Hf6CSb (R-3)

This crystal was derived from Ti6CSb (R-3) by replacing Ti by Hf.

r2SCAN: meta-GGA DFT (our DFT code), gave the structure
HSE06: hybrid DFT (our DFT code), relaxed for itself
PBEsol: plane-wave DFT (our DFT code), relaxed for itself
MACE-MPA-0: machine-learned potential, relaxed for itself

Computing times, on virtual CPUs of a shared AMD EPYC server
Method | k-points | One run
r2SCAN (our DFT code) | 8×8×8 | 2.3 min on 1 CPU
r2SCAN (VASP) | 8×8×8 | not given
PBEsol (our DFT code) | 8×8×8 | 96 s on 1 CPU
SCAN+rVV10 (VASP) | 8×8×8 | not given
r2SCAN+SOC (our DFT code) | 8×8×8 | 1.7 min on 4 CPUs
HSE06 (our DFT code) | 7×7×7 | 67 s on 12 CPUs
HISS (our DFT code) | 7×7×7 | 80 s on 12 CPUs
MACE-MPA-0 | n/a | under 1 s on 1 CPU
One run is the wall time to compute the 8-atom cell from scratch, at fixed geometry with those k-points, plus any analysis of its bands, orbitals and charges, which differs between methods.

The formation energy's elemental references include diamond-cubic C. HSE06 tends to make a metal's bands too wide and its moments too large, so a GGA is often nearer to measurement. The density of states is a broadened average over interpolated bands, and can be 20% or more from the value at the Fermi level itself.

data_Hf6CSb
_symmetry_space_group_name_H-M 'R-3'
_symmetry_Int_Tables_number 148
_cell_length_a 8.584
_cell_length_b 8.584
_cell_length_c 7.534
_cell_angle_alpha 90
_cell_angle_beta 90
_cell_angle_gamma 120
loop_
_atom_site_label
_atom_site_fract_x
_atom_site_fract_y
_atom_site_fract_z
C1 0 0 0
Hf1 0.1648 0.2547 0.1542
Sb1 0 0 0.5

At 0 K, MACE-MPA-0 finds no imaginary vibration in a supercell of 64 atoms.

Formation energy (eV/atom): r2SCAN gives −0.422, HSE06 gives −0.423, PBEsol gives −0.387, MACE-MPA-0 gives −0.370
Volume per atom (Å³): r2SCAN gives 20.03, HSE06 gives 20.19, PBEsol gives 19.54, MACE-MPA-0 gives 19.83
Bulk modulus (GPa): MACE-MPA-0 gives 126
Density of states at E_F (states/eV per atom): r2SCAN gives 0.42, HSE06 gives 0.30, PBEsol gives 0.52

It has no band gap in r2SCAN, and the states at the Fermi level are mainly Hf d. It has none in HSE06 or HISS either.